Relaxed structures: NiPb3P4

Films of NiPb3P4 with (100) faces were cut to different thicknesses. Each has the bulk's composition, and bare surfaces. Indices refer to the conventional cell of the ordered crystal (I-42m). The in-plane lattice was held at the bulk's, and all atoms relaxed.

The (100) surface of NiPb3P4 (I-42m), 5.9 Å film, relaxed in PBE:
16
Lattice="11.9123 0 0 0 5.9248 0 0 0 18.4665" pbc="T T F"
P 6.612 0.88 7.192
P 5.3 5.045 7.192
Pb 2.896 0.573 7.329
Pb 9.016 5.352 7.329
Ni 5.956 2.962 7.981
Pb 0 2.962 8.663
P 4.228 2.207 9.094
P 7.684 3.718 9.094
P 10.184 0.755 9.373
P 1.728 5.169 9.373
Pb 5.956 0 9.804
Ni 0 0 10.485
Pb 8.852 2.389 11.137
Pb 3.06 3.536 11.137
P 0.656 2.082 11.275
P 11.256 3.843 11.275

The (100) surface of NiPb3P4 (I-42m), 8.9 Å film, relaxed in PBE:
24
Lattice="11.9123 0 0 0 5.9248 0 0 0 21.4304" pbc="T T F"
P 6.421 0.963 6.981
P 5.491 4.962 6.981
Pb 2.872 0.139 7.499
Pb 9.04 5.786 7.499
Pb 0 2.962 7.852
Ni 5.956 2.962 7.913
P 4.587 1.64 9.026
P 7.325 4.285 9.026
P 10.544 1.229 9.451
P 1.368 4.696 9.451
Ni 0 0 10.715
Pb 5.956 0 10.715
Pb 2.957 2.962 10.715
Pb 8.955 2.962 10.715
P 1.368 1.229 11.98
P 10.544 4.696 11.98
P 7.325 1.64 12.404
P 4.587 4.285 12.404
Ni 5.956 2.962 13.517
Pb 0 2.962 13.578
Pb 9.04 0.139 13.932
Pb 2.872 5.786 13.932
P 5.491 0.963 14.449
P 6.421 4.962 14.449

The (100) surface of NiPb3P4 (I-42m), 11.9 Å film, relaxed in PBE:
32
Lattice="11.9123 0 0 0 5.9248 0 0 0 24.3943" pbc="T T F"
P 6.437 0.955 7.073
P 5.476 4.97 7.073
Pb 2.912 0.238 7.547
Pb 9 5.686 7.547
Pb 0 2.962 7.692
Ni 5.956 2.962 8.011
P 4.612 1.662 9.161
P 7.3 4.263 9.161
P 10.534 1.262 9.334
P 1.378 4.663 9.334
Ni 0 0 10.56
Pb 8.892 2.806 10.771
Pb 3.02 3.119 10.771
Pb 5.956 0 10.879
P 1.288 1.282 11.776
P 10.624 4.643 11.776
P 7.245 1.68 12.618
P 4.668 4.245 12.618
Pb 0 2.962 13.516
Pb 2.936 0.157 13.624
Pb 8.976 5.768 13.624
Ni 5.956 2.962 13.835
P 4.578 1.701 15.06
P 7.334 4.224 15.06
P 10.568 1.3 15.233
P 1.344 4.625 15.233
Ni 0 0 16.383
Pb 5.956 0 16.703
Pb 8.868 2.724 16.848
Pb 3.044 3.201 16.848
P 0.48 2.008 17.321
P 11.432 3.917 17.321

The (100) surface of NiPb3P4 (I-42m), 14.8 Å film, relaxed in PBE:
40
Lattice="11.9123 0 0 0 5.9248 0 0 0 27.3582" pbc="T T F"
P 6.427 0.96 7.048
P 5.486 4.965 7.048
Pb 2.906 0.189 7.544
Pb 9.006 5.736 7.544
Pb 0 2.962 7.683
Ni 5.956 2.962 8.008
P 4.596 1.655 9.134
P 7.316 4.27 9.134
P 10.559 1.28 9.357
P 1.353 4.645 9.357
Ni 0 0 10.602
Pb 5.956 0 10.824
Pb 8.964 2.888 10.754
Pb 2.949 3.037 10.754
P 1.242 1.251 11.892
P 10.671 4.674 11.892
P 7.287 1.694 12.501
P 4.626 4.231 12.501
Pb 2.872 0 13.679
Pb 9.041 0 13.679
Pb 0 2.962 13.679
Ni 5.956 2.962 13.679
P 4.626 1.694 14.858
P 7.287 4.231 14.858
P 10.671 1.251 15.466
P 1.242 4.674 15.466
Pb 5.956 0 16.535
Pb 2.949 2.888 16.604
Pb 8.964 3.037 16.604
Ni 0 0 16.756
P 1.353 1.28 18.001
P 10.559 4.645 18.001
P 7.316 1.655 18.224
P 4.596 4.27 18.224
Ni 5.956 2.962 19.35
Pb 0 2.962 19.676
Pb 9.006 0.189 19.814
Pb 2.906 5.736 19.814
P 5.486 0.96 20.31
P 6.427 4.965 20.31
